Relaxed structures: MnFe5

In MnFe5, a fraction x of the Mn atoms was replaced by Pt. Every composition used one cell of 12 atoms with 2 of these sites, and the atoms and the lattice relaxed.

MnFe5 (P1), relaxed in PBEsol (doubtful: a reported test of magnetic order or of stability may not show what is said of it):
12
Lattice="-4.3914 1.2168 0.0002 -0.0002 4.8662 -0.0002 1.3543 -2.4329 -5.5503" pbc="T T T"
Fe -0.679 -1.217 -5.248
Fe -0.679 1.216 -5.249
Fe -2.02 0.001 -3.706
Fe -2.02 2.434 -3.706
Fe 0.343 -0.001 -3.399
Fe 0.343 2.433 -3.399
Fe -1.016 1.217 -1.857
Fe -1.017 3.65 -1.858
Fe -3.038 2.433 -1.548
Fe -3.038 4.866 -1.548
Mn -0.001 0.001 -0.002
Mn -0.001 2.434 -0.002

MnFe5 (P1), relaxed in HSE06:
12
Lattice="-4.3439 1.2109 -0.0123 -0.0011 4.8398 -0.0012 1.3246 -2.4188 -5.5149" pbc="T T T"
Fe -0.696 -1.209 -5.219
Fe -0.697 1.211 -5.22
Fe -2.01 0.002 -3.679
Fe -2.01 2.422 -3.679
Fe 0.34 0 -3.388
Fe 0.339 2.42 -3.389
Fe -1.008 1.211 -1.858
Fe -1.008 3.631 -1.859
Fe -3.011 2.419 -1.543
Fe -3.012 4.839 -1.544
Mn -0.002 0.001 -0.004
Mn -0.002 2.421 -0.004

MnPtFe10 (P1), spin-polarized, relaxed in HSE12s (doubtful):
12
Lattice="-5.075 1.2294 0.0618 0.1086 5.2985 0.231 1.5244 -2.8768 -6.4866" pbc="T T T"
Fe -0.944 -1.246 -6.206
Mn -3.384 0.702 -6.148
Fe -0.716 1.392 -6.146
Pt -3.341 3.358 -6.041
Fe -2.223 -0.491 -4.02
Fe 0.285 0.199 -4.022
Fe -2.187 2.118 -3.983
Fe 0.389 2.847 -3.912
Fe -3.694 0.135 -1.956
Fe -1.106 0.877 -1.927
Fe -3.561 2.775 -1.86
Fe -1.053 3.496 -1.868

PtFe5 (P-1), spin-polarized, relaxed in PBEsol:
{"group": "P-1", "cell": {"a": 2.866, "b": 4.795, "c": 5.79, "alpha": 107.46, "beta": 90.02, "gamma": 107.37}, "sites": [["Fe", "1b", 0, 0, 0.5], ["Fe", "2i", 0.3263, 0.6526, 0.175], ["Fe", "2i", 0.3305, 0.661, 0.6533], ["Pt", "1a", 0, 0, 0]]}

PtFe5 (P-1), spin-polarized, relaxed in HSE06:
{"group": "P-1", "cell": {"a": 2.942, "b": 4.944, "c": 5.842, "alpha": 106.83, "beta": 90.06, "gamma": 107.26}, "sites": [["Fe", "1b", 0, 0, 0.5], ["Fe", "2i", 0.328, 0.6552, 0.1733], ["Fe", "2i", 0.3338, 0.6678, 0.6559], ["Pt", "1a", 0, 0, 0]]}
